Relaxed structures: Cs2SiF6

Films of Cs2SiF6 with (110) faces were cut to different thicknesses. Each has the bulk's composition, and bare surfaces. The in-plane lattice was held at the bulk's, and all atoms relaxed.

Cs2SiF6 (Fm-3m), relaxed in r2SCAN (our DFT code):
{"group": "Fm-3m", "cell": {"a": 8.885}, "sites": [["Cs", "8c", 0.25, 0.25, 0.25], ["F", "24e", 0, 0, 0.1913], ["Si", "4a", 0, 0, 0]]}

Cs2SiF6 (Fm-3m), relaxed in r2SCAN+rVV10 (our DFT code):
{"group": "Fm-3m", "cell": {"a": 8.771}, "sites": [["Cs", "8c", 0.25, 0.25, 0.25], ["F", "24e", 0, 0, 0.1937], ["Si", "4a", 0, 0, 0]]}

Cs2SiF6 (Fm-3m), relaxed in PBE (SIESTA):
{"group": "Fm-3m", "cell": {"a": 8.985}, "sites": [["Cs", "8c", 0.25, 0.25, 0.25], ["F", "24e", 0, 0, 0.1938], ["Si", "4a", 0, 0, 0]]}

The (110) surface of Cs2SiF6 (Fm-3m), 6.3 Å film, relaxed in r2SCAN (our DFT code):
18
Lattice="8.8846 0 0 0 6.2824 0 0 0 18.5446" pbc="T T F"
F 4.442 1.924 6.69
F 4.442 4.359 6.69
Cs 2.339 0 7.712
Cs 6.546 0 7.712
Si 4.442 3.141 7.846
F 2.742 3.141 7.886
F 6.143 3.141 7.886
F 4.442 1.941 9.085
F 4.442 4.341 9.085
F 0 1.2 9.46
F 0 5.082 9.46
Si 0 0 10.698
F 1.7 0 10.659
F 7.184 0 10.659
Cs 2.104 3.141 10.833
Cs 6.781 3.141 10.833
F 0 1.218 11.855
F 0 5.065 11.855

The (110) surface of Cs2SiF6 (Fm-3m), 6.3 Å film, relaxed in PBEsol (our DFT code):
18
Lattice="8.8509 0 0 0 6.2585 0 0 0 18.5446" pbc="T T F"
F 4.425 1.904 6.701
F 4.425 4.355 6.701
Cs 2.345 0 7.734
Cs 6.506 0 7.734
F 2.717 3.129 7.9
Si 4.425 3.129 7.862
F 6.134 3.129 7.9
F 4.425 1.925 9.108
F 4.425 4.334 9.108
F 0 1.205 9.437
F 0 5.054 9.437
F 1.708 0 10.644
F 7.142 0 10.644
Si 0 0 10.682
Cs 2.08 3.129 10.811
Cs 6.77 3.129 10.811
F 0 1.225 11.844
F 0 5.033 11.844

The (110) surface of Cs2SiF6 (Fm-3m), 6.3 Å film, relaxed in r2SCAN+rVV10 (our DFT code):
18
Lattice="8.7711 0 0 0 6.2021 0 0 0 18.5446" pbc="T T F"
F 4.386 1.886 6.68
F 4.386 4.317 6.68
Cs 2.284 0 7.714
Cs 6.488 0 7.714
Si 4.386 3.101 7.835
F 2.686 3.101 7.878
F 6.085 3.101 7.878
F 4.386 1.901 9.073
F 4.386 4.301 9.073
F 0 1.2 9.471
F 0 5.002 9.471
Si 0 0 10.709
F 1.7 0 10.667
F 7.072 0 10.667
Cs 2.102 3.101 10.831
Cs 6.669 3.101 10.831
F 0 1.215 11.865
F 0 4.987 11.865

The (110) surface of Cs2SiF6 (Fm-3m), 6.3 Å film, relaxed in PBE (SIESTA):
18
Lattice="8.9868 0 0 0 6.3546 0 0 0 18.5446" pbc="T T F"
F 4.493 1.93 6.685
F 4.493 4.425 6.685
Cs 2.368 0 7.692
Cs 6.619 0 7.692
F 2.75 3.177 7.907
Si 4.493 3.177 7.872
F 6.236 3.177 7.907
F 4.493 1.948 9.141
F 4.493 4.407 9.141
F 0 1.229 9.403
F 0 5.125 9.403
F 1.743 0 10.638
F 7.244 0 10.638
Si 0 0 10.673
Cs 2.125 3.177 10.852
Cs 6.862 3.177 10.852
F 0 1.247 11.86
F 0 5.107 11.86

The (110) surface of Cs2SiF6 (Fm-3m), 9.4 Å film, relaxed in r2SCAN (our DFT code):
27
Lattice="8.8846 0 0 0 6.2824 0 0 0 21.6739" pbc="T T F"
F 4.442 1.919 6.598
F 4.442 4.364 6.598
Si 4.442 3.141 7.747
Cs 2.351 0 7.76
Cs 6.533 0 7.76
F 2.742 3.141 7.793
F 6.143 3.141 7.793
F 4.442 1.938 8.985
F 4.442 4.344 8.985
F 0 1.197 9.63
F 0 5.085 9.63
Si 0 0 10.837
F 1.701 0 10.837
F 7.184 0 10.837
Cs 2.221 3.141 10.837
Cs 6.663 3.141 10.837
F 0 1.197 12.044
F 0 5.085 12.044
F 4.442 1.938 12.689
F 4.442 4.344 12.689
Cs 2.351 0 13.914
Cs 6.533 0 13.914
F 2.742 3.141 13.881
Si 4.442 3.141 13.927
F 6.143 3.141 13.881
F 4.442 1.919 15.076
F 4.442 4.364 15.076

The (110) surface of Cs2SiF6 (Fm-3m), 9.4 Å film, relaxed in PBEsol (our DFT code):
27
Lattice="8.8509 0 0 0 6.2585 0 0 0 21.6739" pbc="T T F"
F 4.425 1.899 6.612
F 4.425 4.36 6.612
Cs 2.359 0 7.785
Cs 6.492 0 7.785
F 2.717 3.129 7.813
Si 4.425 3.129 7.765
F 6.134 3.129 7.813
F 4.425 1.92 9.011
F 4.425 4.338 9.011
F 0 1.202 9.624
F 0 5.056 9.624
Si 0 0 10.837
F 1.71 0 10.837
F 7.141 0 10.837
Cs 2.212 3.129 10.837
Cs 6.639 3.129 10.837
F 0 1.202 12.05
F 0 5.056 12.05
F 4.425 1.92 12.663
F 4.425 4.338 12.663
Cs 2.359 0 13.888
Cs 6.492 0 13.888
F 2.717 3.129 13.861
Si 4.425 3.129 13.909
F 6.134 3.129 13.861
F 4.425 1.899 15.062
F 4.425 4.36 15.062

The (110) surface of Cs2SiF6 (Fm-3m), 9.4 Å film, relaxed in r2SCAN+rVV10 (our DFT code):
27
Lattice="8.7711 0 0 0 6.2021 0 0 0 21.6739" pbc="T T F"
F 4.386 1.88 6.612
F 4.386 4.322 6.612
Cs 2.298 0 7.773
Cs 6.473 0 7.773
F 2.686 3.101 7.807
Si 4.386 3.101 7.76
F 6.085 3.101 7.807
F 4.386 1.898 8.998
F 4.386 4.304 8.998
F 0 1.197 9.631
F 0 5.006 9.631
Si 0 0 10.837
F 1.699 0 10.837
F 7.072 0 10.837
Cs 2.201 3.101 10.837
Cs 6.57 3.101 10.837
F 0 1.197 12.043
F 0 5.006 12.043
F 4.386 1.898 12.675
F 4.386 4.304 12.675
Cs 2.298 0 13.901
Cs 6.473 0 13.901
F 2.686 3.101 13.867
Si 4.386 3.101 13.914
F 6.085 3.101 13.867
F 4.386 1.88 15.062
F 4.386 4.322 15.062

The (110) surface of Cs2SiF6 (Fm-3m), 9.4 Å film, relaxed in PBE (SIESTA):
27
Lattice="8.9868 0 0 0 6.3546 0 0 0 21.6739" pbc="T T F"
F 4.493 1.924 6.554
F 4.493 4.431 6.554
Cs 2.386 0 7.733
Cs 6.601 0 7.733
Si 4.493 3.177 7.732
F 2.75 3.177 7.778
F 6.236 3.177 7.778
F 4.493 1.943 9.001
F 4.493 4.412 9.001
F 0 1.225 9.599
F 0 5.13 9.599
Si 0 0 10.837
F 1.742 0 10.837
F 7.244 0 10.837
Cs 2.248 3.177 10.837
Cs 6.739 3.177 10.837
F 0 1.225 12.075
F 0 5.13 12.075
F 4.493 1.943 12.673
F 4.493 4.412 12.673
Cs 2.386 0 13.94
Cs 6.601 0 13.94
F 2.75 3.177 13.896
Si 4.493 3.177 13.942
F 6.236 3.177 13.896
F 4.493 1.924 15.12
F 4.493 4.431 15.12

The (110) surface of Cs2SiF6 (Fm-3m), 12.5 Å film, relaxed in r2SCAN (our DFT code):
36
Lattice="8.8846 0 0 0 6.2824 0 0 0 24.8032" pbc="T T F"
F 4.442 1.921 6.624
F 4.442 4.361 6.624
Cs 2.351 0 7.729
Cs 6.534 0 7.729
F 2.743 3.141 7.823
Si 4.442 3.141 7.777
F 6.142 3.141 7.823
F 4.442 1.937 9.014
F 4.442 4.345 9.014
F 0 1.199 9.551
F 0 5.084 9.551
Si 0 0 10.756
F 1.701 0 10.759
F 7.184 0 10.759
Cs 2.228 3.141 10.87
Cs 6.657 3.141 10.87
F 0 1.201 11.958
F 0 5.082 11.958
F 4.442 1.94 12.845
F 4.442 4.342 12.845
Cs 2.215 0 13.934
Cs 6.67 0 13.934
F 2.742 3.141 14.044
Si 4.442 3.141 14.047
F 6.143 3.141 14.044
F 4.442 1.942 15.252
F 4.442 4.34 15.252
F 0 1.204 15.789
F 0 5.079 15.789
Si 0 0 17.026
F 1.7 0 16.98
F 7.185 0 16.98
Cs 2.092 3.141 17.074
Cs 6.793 3.141 17.074
F 0 1.22 18.18
F 0 5.062 18.18

The (110) surface of Cs2SiF6 (Fm-3m), 12.5 Å film, relaxed in PBEsol (our DFT code):
36
Lattice="8.8509 0 0 0 6.2585 0 0 0 24.8032" pbc="T T F"
F 4.425 1.901 6.648
F 4.425 4.357 6.648
Cs 2.355 0 7.763
Cs 6.496 0 7.763
Si 4.425 3.129 7.806
F 2.718 3.129 7.852
F 6.133 3.129 7.852
F 4.425 1.92 9.05
F 4.425 4.338 9.05
F 0 1.204 9.546
F 0 5.055 9.546
Si 0 0 10.757
F 1.709 0 10.761
F 7.142 0 10.761
Cs 2.219 3.129 10.875
Cs 6.632 3.129 10.875
F 0 1.207 11.965
F 0 5.052 11.965
F 4.425 1.923 12.838
F 4.425 4.336 12.838
Cs 2.206 0 13.928
Cs 6.644 0 13.928
F 2.716 3.129 14.042
Si 4.425 3.129 14.046
F 6.134 3.129 14.042
F 4.425 1.926 15.257
F 4.425 4.333 15.257
F 0 1.209 15.754
F 0 5.049 15.754
Si 0 0 16.998
F 1.707 0 16.951
F 7.144 0 16.951
Cs 2.07 3.129 17.04
Cs 6.781 3.129 17.04
F 0 1.228 18.155
F 0 5.031 18.155

The (110) surface of Cs2SiF6 (Fm-3m), 12.5 Å film, relaxed in r2SCAN+rVV10 (our DFT code):
36
Lattice="8.7711 0 0 0 6.2021 0 0 0 24.8032" pbc="T T F"
F 4.386 1.883 6.651
F 4.386 4.319 6.651
Cs 2.3 0 7.764
Cs 6.471 0 7.764
Si 4.386 3.101 7.803
F 2.686 3.101 7.851
F 6.085 3.101 7.851
F 4.386 1.898 9.04
F 4.386 4.304 9.04
F 0 1.199 9.578
F 0 5.003 9.578
Si 0 0 10.783
F 1.699 0 10.784
F 7.072 0 10.784
Cs 2.204 3.101 10.882
Cs 6.567 3.101 10.882
F 0 1.2 11.984
F 0 5.002 11.984
F 4.386 1.901 12.819
F 4.386 4.301 12.819
Cs 2.181 0 13.921
Cs 6.59 0 13.921
F 2.686 3.101 14.019
Si 4.386 3.101 14.021
F 6.085 3.101 14.019
F 4.386 1.902 15.225
F 4.386 4.3 15.225
F 0 1.203 15.763
F 0 4.999 15.763
Si 0 0 17
F 1.699 0 16.953
F 7.072 0 16.953
Cs 2.086 3.101 17.039
Cs 6.685 3.101 17.039
F 0 1.218 18.152
F 0 4.984 18.152

The (110) surface of Cs2SiF6 (Fm-3m), 12.5 Å film, relaxed in PBE (SIESTA):
36
Lattice="8.9868 0 0 0 6.3546 0 0 0 24.8032" pbc="T T F"
F 4.493 1.927 6.576
F 4.493 4.428 6.576
Cs 2.385 0 7.687
Cs 6.602 0 7.687
F 2.752 3.177 7.804
Si 4.493 3.177 7.759
F 6.235 3.177 7.804
F 4.493 1.943 9.026
F 4.493 4.412 9.026
F 0 1.227 9.488
F 0 5.128 9.488
Si 0 0 10.723
F 1.742 0 10.728
F 7.244 0 10.728
Cs 2.253 3.177 10.859
Cs 6.734 3.177 10.859
F 0 1.23 11.955
F 0 5.125 11.955
F 4.493 1.948 12.849
F 4.493 4.407 12.849
Cs 2.241 0 13.945
Cs 6.746 0 13.945
F 2.751 3.177 14.075
Si 4.493 3.177 14.08
F 6.236 3.177 14.075
F 4.493 1.95 15.315
F 4.493 4.404 15.315
F 0 1.235 15.777
F 0 5.12 15.777
Si 0 0 17.044
F 1.742 0 17
F 7.245 0 17
Cs 2.109 3.177 17.116
Cs 6.878 3.177 17.116
F 0 1.25 18.227
F 0 5.104 18.227
